Relaxed structures: GaBP2

In GaBP2, every Ga atom was replaced by Al or In. Each began in the structure of GaBP2, and the atoms and the lattice relaxed within its symmetry.

GaBP2 (P-4m2), relaxed in LDA (GPAW):
{"group": "P-4m2", "cell": {"a": 3.459, "c": 5.137}, "sites": [["B", "1a", 0, 0, 0], ["Ga", "1c", 0.5, 0.5, 0.5], ["P", "2g", 0, 0.5, 0.7934]]}

GaBP2 (P-4m2), relaxed in r2SCAN (GPAW):
{"group": "P-4m2", "cell": {"a": 3.499, "c": 5.177}, "sites": [["B", "1a", 0, 0, 0], ["Ga", "1c", 0.5, 0.5, 0.5], ["P", "2g", 0, 0.5, 0.791]]}

AlBP2 (P-4m2), relaxed in r2SCAN (GPAW):
{"group": "P-4m2", "cell": {"a": 3.492, "c": 5.22}, "sites": [["Al", "1c", 0.5, 0.5, 0.5], ["B", "1a", 0, 0, 0], ["P", "2g", 0, 0.5, 0.7909]]}

InBP2 (P-4m2), relaxed in LDA (GPAW):
{"group": "P-4m2", "cell": {"a": 3.528, "c": 5.492}, "sites": [["B", "1a", 0, 0, 0], ["In", "1c", 0.5, 0.5, 0.5], ["P", "2g", 0, 0.5, 0.8115]]}

AlBP2 (P-4m2), held on the lattice of GaBP2, relaxed in PBEsol (VASP):
{"group": "P-4m2", "cell": {"a": 3.472, "c": 5.132}, "sites": [["Al", "1c", 0.5, 0.5, 0.5], ["B", "1a", 0, 0, 0], ["P", "2g", 0, 0.5, 0.7933]]}

AlBP2 (P-4m2), held on the lattice of GaBP2, relaxed in LDA (GPAW):
{"group": "P-4m2", "cell": {"a": 3.459, "c": 5.137}, "sites": [["Al", "1c", 0.5, 0.5, 0.5], ["B", "1a", 0, 0, 0], ["P", "2g", 0, 0.5, 0.7932]]}

AlBP2 (P-4m2), held on the lattice of GaBP2, relaxed in r2SCAN (GPAW):
{"group": "P-4m2", "cell": {"a": 3.499, "c": 5.177}, "sites": [["Al", "1c", 0.5, 0.5, 0.5], ["B", "1a", 0, 0, 0], ["P", "2g", 0, 0.5, 0.7908]]}
